Relaxed structures: Nb4Mo8IrRh3

Biaxial strain was applied to Nb4Mo8IrRh3 in the (001) plane. Positive strain is tensile. Indices refer to the conventional cell of the ordered crystal (Cm). The atoms and the rest of the lattice relaxed, so that the only stress is the imposed one.

Nb4Mo8IrRh3 (Cm), relaxed in HSE06:
{"group": "Cm", "cell": {"a": 10.013, "b": 9.96, "c": 7.026, "beta": 134.53}, "sites": [["Ir", "2a", 0.1383, 0.5, 0.0167], ["Mo", "2a", 0.2524, 0, 0.7537], ["Mo", "2a", 0.2535, 0.5, 0.7529], ["Mo", "4b", 0.3749, 0.3749, 0.5086], ["Mo", "4b", 0.3793, 0.1247, 0.515], ["Mo", "4b", 0.487, 0.2492, 0.9731], ["Nb", "2a", 0.0039, 0.5, 0.25], ["Nb", "2a", 0.01, 0, 0.2518], ["Nb", "4b", 0.2515, 0.2507, 0.0026], ["Rh", "2a", 0.1364, 0, 0.012], ["Rh", "4b", 0.1101, 0.2498, 0.482]]}

Nb4Mo8IrRh3 (Cm), -3% biaxial strain in the (001) plane, relaxed in r2SCAN:
{"group": "Cm", "cell": {"a": 9.751, "b": 9.721, "c": 7.048, "beta": 133.19}, "sites": [["Ir", "2a", 0.3643, 0, 0.4866], ["Mo", "2a", 0.2388, 0.5, 0.9825], ["Mo", "2a", 0.2393, 0, 0.9827], ["Mo", "4b", 0.0042, 0.2498, 0.7511], ["Mo", "4b", 0.1271, 0.374, 0.5103], ["Mo", "4b", 0.1283, 0.1262, 0.5112], ["Nb", "2a", 0.4963, 0.5, 0.9944], ["Nb", "2a", 0.4977, 0, 0.9969], ["Nb", "4b", 0.2537, 0.2503, 0.2501], ["Rh", "2a", 0.3647, 0.5, 0.4859], ["Rh", "4b", 0.3862, 0.2501, 0.0128]]}

Nb4Mo8IrRh3 (Cm), -3% biaxial strain in the (001) plane, relaxed in PBEsol:
{"group": "Cm", "cell": {"a": 9.686, "b": 9.662, "c": 7.015, "beta": 133.31}, "sites": [["Ir", "2a", 0.3662, 0, 0.4887], ["Mo", "2a", 0.2417, 0.5, 0.9876], ["Mo", "2a", 0.2421, 0, 0.9879], ["Mo", "4b", 0.0036, 0.2499, 0.7506], ["Mo", "4b", 0.1269, 0.3741, 0.5088], ["Mo", "4b", 0.1275, 0.1261, 0.5094], ["Nb", "2a", 0.496, 0.5, 0.9933], ["Nb", "2a", 0.4971, 0, 0.9954], ["Nb", "4b", 0.2528, 0.2504, 0.2499], ["Rh", "2a", 0.3668, 0.5, 0.4887], ["Rh", "4b", 0.3843, 0.2501, 0.0105]]}

Nb4Mo8IrRh3 (Cm), -3% biaxial strain in the (001) plane, relaxed in HSE06:
{"group": "Cm", "cell": {"a": 9.717, "b": 9.663, "c": 7.013, "beta": 133.08}, "sites": [["Ir", "2a", 0.3601, 0, 0.4813], ["Mo", "2a", 0.2288, 0.5, 0.9642], ["Mo", "2a", 0.2314, 0, 0.9665], ["Mo", "4b", 0.0012, 0.2495, 0.752], ["Mo", "4b", 0.1294, 0.3736, 0.514], ["Mo", "4b", 0.1312, 0.127, 0.5159], ["Nb", "2a", 0.0007, 0, 0.0035], ["Nb", "2a", 0.0036, 0.5, 0.0099], ["Nb", "4b", 0.2578, 0.2501, 0.2503], ["Rh", "2a", 0.3608, 0.5, 0.478], ["Rh", "4b", 0.3877, 0.2503, 0.0161]]}

Nb4Mo8IrRh3 (Cm), -1.5% biaxial strain in the (001) plane, relaxed in r2SCAN:
{"group": "Cm", "cell": {"a": 9.902, "b": 9.871, "c": 7.061, "beta": 134.0}, "sites": [["Ir", "2a", 0.3644, 0, 0.4883], ["Mo", "2a", 0.2421, 0.5, 0.9878], ["Mo", "2a", 0.2425, 0, 0.9878], ["Mo", "4b", 0.0053, 0.25, 0.7508], ["Mo", "4b", 0.1255, 0.3746, 0.5088], ["Mo", "4b", 0.1266, 0.1256, 0.5091], ["Nb", "2a", 0.496, 0.5, 0.9931], ["Nb", "2a", 0.4973, 0, 0.9954], ["Nb", "4b", 0.253, 0.2501, 0.25], ["Rh", "2a", 0.3649, 0.5, 0.488], ["Rh", "4b", 0.3861, 0.25, 0.0111]]}

Nb4Mo8IrRh3 (Cm), -1.5% biaxial strain in the (001) plane, relaxed in PBEsol:
{"group": "Cm", "cell": {"a": 9.836, "b": 9.812, "c": 7.026, "beta": 134.09}, "sites": [["Ir", "2a", 0.3662, 0, 0.49], ["Mo", "2a", 0.2435, 0.5, 0.99], ["Mo", "2a", 0.2439, 0, 0.9903], ["Mo", "4b", 0.0042, 0.2501, 0.7506], ["Mo", "4b", 0.1257, 0.3746, 0.5077], ["Mo", "4b", 0.1264, 0.1255, 0.508], ["Nb", "2a", 0.4962, 0.5, 0.9933], ["Nb", "2a", 0.4973, 0, 0.9955], ["Nb", "4b", 0.2527, 0.2502, 0.2499], ["Rh", "2a", 0.3668, 0.5, 0.4901], ["Rh", "4b", 0.3841, 0.25, 0.0092]]}

Nb4Mo8IrRh3 (Cm), -1.5% biaxial strain in the (001) plane, relaxed in HSE06:
{"group": "Cm", "cell": {"a": 9.868, "b": 9.813, "c": 7.003, "beta": 133.77}, "sites": [["Ir", "2a", 0.3604, 0, 0.4859], ["Mo", "2a", 0.2377, 0.5, 0.9808], ["Mo", "2a", 0.2378, 0, 0.9796], ["Mo", "4b", 0.008, 0.25, 0.7521], ["Mo", "4b", 0.1247, 0.3747, 0.5101], ["Mo", "4b", 0.1279, 0.1258, 0.512], ["Nb", "2a", 0.4952, 0.5, 0.9923], ["Nb", "2a", 0.499, 0, 0.9995], ["Nb", "4b", 0.2538, 0.2499, 0.2503], ["Rh", "2a", 0.3614, 0.5, 0.4839], ["Rh", "4b", 0.3898, 0.2502, 0.0146]]}

Nb4Mo8IrRh3 (Cm), +1.5% biaxial strain in the (001) plane, relaxed in r2SCAN:
{"group": "Cm", "cell": {"a": 9.964, "b": 10.172, "c": 7.091, "beta": 133.99}, "sites": [["Ir", "2a", 0.1135, 0, 0.9872], ["Mo", "2a", 0.4962, 0, 0.2492], ["Mo", "2a", 0.4966, 0.5, 0.2501], ["Mo", "4b", 0.2588, 0.2494, 0.0172], ["Mo", "4b", 0.3724, 0.1241, 0.4881], ["Mo", "4b", 0.3739, 0.3757, 0.4905], ["Nb", "2a", 0.2459, 0.5, 0.7502], ["Nb", "2a", 0.2472, 0, 0.7508], ["Nb", "4b", 0.0012, 0.2497, 0.0023], ["Rh", "2a", 0.1142, 0.5, 0.9884], ["Rh", "4b", 0.1368, 0.2499, 0.5138]]}

Nb4Mo8IrRh3 (Cm), +1.5% biaxial strain in the (001) plane, relaxed in PBEsol:
{"group": "Cm", "cell": {"a": 9.896, "b": 10.111, "c": 7.055, "beta": 134.09}, "sites": [["Ir", "2a", 0.1154, 0, 0.9898], ["Mo", "2a", 0.4961, 0, 0.2494], ["Mo", "2a", 0.4967, 0.5, 0.2501], ["Mo", "4b", 0.2565, 0.2495, 0.0125], ["Mo", "4b", 0.3733, 0.1242, 0.4901], ["Mo", "4b", 0.3744, 0.3756, 0.4922], ["Nb", "2a", 0.2465, 0.5, 0.7501], ["Nb", "2a", 0.2478, 0, 0.7504], ["Nb", "4b", 0.0019, 0.2499, 0.0038], ["Rh", "2a", 0.1162, 0.5, 0.9911], ["Rh", "4b", 0.1345, 0.2499, 0.5109]]}

Nb4Mo8IrRh3 (Cm), +1.5% biaxial strain in the (001) plane, relaxed in HSE06:
{"group": "Cm", "cell": {"a": 9.919, "b": 10.112, "c": 7.046, "beta": 133.83}, "sites": [["Ir", "2a", 0.1388, 0.5, 0.0172], ["Mo", "2a", 0.2499, 0, 0.7511], ["Mo", "2a", 0.251, 0.5, 0.7505], ["Mo", "4b", 0.3766, 0.3758, 0.5113], ["Mo", "4b", 0.3808, 0.124, 0.5172], ["Mo", "4b", 0.4851, 0.2488, 0.9687], ["Nb", "2a", 0.0038, 0.5, 0.2487], ["Nb", "2a", 0.0091, 0, 0.2507], ["Nb", "4b", 0.2533, 0.2509, 0.0061], ["Rh", "2a", 0.1367, 0, 0.0131], ["Rh", "4b", 0.1095, 0.2498, 0.4812]]}

Nb4Mo8IrRh3 (Cm), +3% biaxial strain in the (001) plane, relaxed in r2SCAN:
{"group": "Cm", "cell": {"a": 9.871, "b": 10.322, "c": 7.106, "beta": 133.24}, "sites": [["Ir", "2a", 0.1133, 0, 0.9857], ["Mo", "2a", 0.4995, 0, 0.2515], ["Mo", "2a", 0.4995, 0.5, 0.2521], ["Mo", "4b", 0.2627, 0.2489, 0.0256], ["Mo", "4b", 0.3698, 0.1231, 0.4845], ["Mo", "4b", 0.3717, 0.3768, 0.4874], ["Nb", "2a", 0.2452, 0.5, 0.7512], ["Nb", "2a", 0.247, 0, 0.7521], ["Nb", "4b", 0.4987, 0.2506, 0.9971], ["Rh", "2a", 0.1144, 0.5, 0.9871], ["Rh", "4b", 0.1376, 0.2499, 0.5156]]}

Nb4Mo8IrRh3 (Cm), +3% biaxial strain in the (001) plane, relaxed in PBEsol:
{"group": "Cm", "cell": {"a": 9.806, "b": 10.26, "c": 7.064, "beta": 133.28}, "sites": [["Ir", "2a", 0.1349, 0.5, 0.0122], ["Mo", "2a", 0.2504, 0.5, 0.7483], ["Mo", "2a", 0.2506, 0, 0.7488], ["Mo", "4b", 0.3778, 0.3765, 0.511], ["Mo", "4b", 0.3795, 0.1234, 0.5138], ["Mo", "4b", 0.4886, 0.249, 0.9773], ["Nb", "2a", 0.003, 0.5, 0.2488], ["Nb", "2a", 0.0046, 0, 0.2493], ["Nb", "4b", 0.2509, 0.2503, 0.0022], ["Rh", "2a", 0.1337, 0, 0.0107], ["Rh", "4b", 0.1145, 0.2501, 0.4868]]}

Nb4Mo8IrRh3 (Cm), +3% biaxial strain in the (001) plane, relaxed in HSE06:
{"group": "Cm", "cell": {"a": 9.83, "b": 10.261, "c": 7.067, "beta": 133.12}, "sites": [["Ir", "2a", 0.1114, 0, 0.9829], ["Mo", "2a", 0.0009, 0, 0.2526], ["Mo", "2a", 0.0022, 0.5, 0.2521], ["Mo", "4b", 0.2668, 0.2485, 0.0346], ["Mo", "4b", 0.3672, 0.1229, 0.4802], ["Mo", "4b", 0.3712, 0.377, 0.4859], ["Nb", "2a", 0.2424, 0.5, 0.7509], ["Nb", "2a", 0.2471, 0, 0.7531], ["Nb", "4b", 0.4954, 0.2511, 0.9911], ["Rh", "2a", 0.1132, 0.5, 0.9863], ["Rh", "4b", 0.1408, 0.2501, 0.5193]]}

Nb4Mo8IrRh3 (Cm), +3% biaxial strain in the (001) plane, other dimensions held, relaxed in r2SCAN:
{"group": "Cm", "cell": {"a": 10.057, "b": 10.322, "c": 7.183, "beta": 133.88}, "sites": [["Ir", "2a", 0.1127, 0, 0.9855], ["Mo", "2a", 0.4971, 0, 0.2493], ["Mo", "2a", 0.4978, 0.5, 0.2502], ["Mo", "4b", 0.2619, 0.249, 0.0237], ["Mo", "4b", 0.3706, 0.1235, 0.485], ["Mo", "4b", 0.373, 0.3763, 0.4889], ["Nb", "2a", 0.2451, 0.5, 0.7505], ["Nb", "2a", 0.2465, 0, 0.7513], ["Nb", "4b", 0.4998, 0.2506, 0.9994], ["Rh", "2a", 0.1138, 0.5, 0.9872], ["Rh", "4b", 0.1383, 0.2499, 0.516]]}

Nb4Mo8IrRh3 (Cm), +3% biaxial strain in the (001) plane, other dimensions held, relaxed in PBEsol:
{"group": "Cm", "cell": {"a": 9.989, "b": 10.26, "c": 7.146, "beta": 133.97}, "sites": [["Ir", "2a", 0.1144, 0, 0.988], ["Mo", "2a", 0.4965, 0, 0.2494], ["Mo", "2a", 0.4976, 0.5, 0.2503], ["Mo", "4b", 0.2592, 0.2491, 0.018], ["Mo", "4b", 0.3717, 0.1238, 0.4872], ["Mo", "4b", 0.3737, 0.376, 0.4907], ["Nb", "2a", 0.246, 0.5, 0.7504], ["Nb", "2a", 0.2471, 0, 0.7509], ["Nb", "4b", 0.001, 0.2496, 0.0018], ["Rh", "2a", 0.1155, 0.5, 0.9898], ["Rh", "4b", 0.1358, 0.2499, 0.5129]]}

Nb4Mo8IrRh3 (Cm), +3% biaxial strain in the (001) plane, other dimensions held, relaxed in HSE06:
{"group": "Cm", "cell": {"a": 10.013, "b": 10.261, "c": 7.13, "beta": 133.65}, "sites": [["Ir", "2a", 0.1102, 0, 0.9816], ["Mo", "2a", 0.4986, 0.5, 0.25], ["Mo", "2a", 0.4992, 0, 0.2492], ["Mo", "4b", 0.2663, 0.2486, 0.0338], ["Mo", "4b", 0.368, 0.1234, 0.4804], ["Mo", "4b", 0.373, 0.3765, 0.4877], ["Nb", "2a", 0.2414, 0.5, 0.7498], ["Nb", "2a", 0.2465, 0, 0.7519], ["Nb", "4b", 0.4965, 0.2512, 0.9936], ["Rh", "2a", 0.1125, 0.5, 0.9866], ["Rh", "4b", 0.1419, 0.2502, 0.5199]]}
